Relaxed structures: Pt3IrSi4

In Pt3IrSi4, a fraction x of the Ir atoms was replaced by Co. Every composition used one cell of 16 atoms with 2 of these sites, and the atoms and the lattice relaxed.

Pt6CoIrSi8 (Cm), relaxed in PBEsol (VASP):
{"group": "Cm", "cell": {"a": 10.892, "b": 7.109, "c": 5.922, "beta": 90.14}, "sites": [["Co", "2a", 0.1258, 0, 0.6979], ["Ir", "2a", 0.375, 0.5, 0.8038], ["Pt", "2a", 0.1231, 0.5, 0.6965], ["Pt", "2a", 0.3733, 0, 0.8034], ["Pt", "4b", 0.1246, 0.2446, 0.3119], ["Pt", "4b", 0.3739, 0.2479, 0.1923], ["Si", "2a", 0.0361, 0.5, 0.0884], ["Si", "2a", 0.0415, 0, 0.0608], ["Si", "2a", 0.2803, 0, 0.428], ["Si", "2a", 0.2886, 0.5, 0.4199], ["Si", "4b", 0.2127, 0.2407, 0.9068], ["Si", "4b", 0.467, 0.2596, 0.5896]]}

Pt3CoSi4 (Cm), relaxed in PBEsol (VASP):
{"group": "Cm", "cell": {"a": 10.815, "b": 7.027, "c": 5.885, "beta": 90.06}, "sites": [["Co", "2a", 0.1239, 0, 0.6964], ["Co", "2a", 0.3729, 0.5, 0.8012], ["Pt", "2a", 0.1263, 0.5, 0.6987], ["Pt", "2a", 0.3746, 0, 0.7993], ["Pt", "4b", 0.1241, 0.2416, 0.313], ["Pt", "4b", 0.3742, 0.2554, 0.1857], ["Si", "2a", 0.0345, 0, 0.0495], ["Si", "2a", 0.0362, 0.5, 0.0912], ["Si", "2a", 0.2829, 0, 0.4231], ["Si", "2a", 0.2923, 0.5, 0.4342], ["Si", "4b", 0.2132, 0.2412, 0.9065], ["Si", "4b", 0.4666, 0.2716, 0.5981]]}
